Relaxed structures: NbB2

In NbB2, every Nb atom was replaced by V, Zr or Hf. Each began in the structure of NbB2, and the atoms and the lattice relaxed within its symmetry.

HfB2 (P6/mmm), held on the lattice of NbB2, relaxed in r2SCAN (VASP):
{"group": "P6/mmm", "cell": {"a": 3.101, "c": 3.323}, "sites": [["B", "2d", "1/3", "2/3", 0.5], ["Hf", "1a", 0, 0, 0]]}
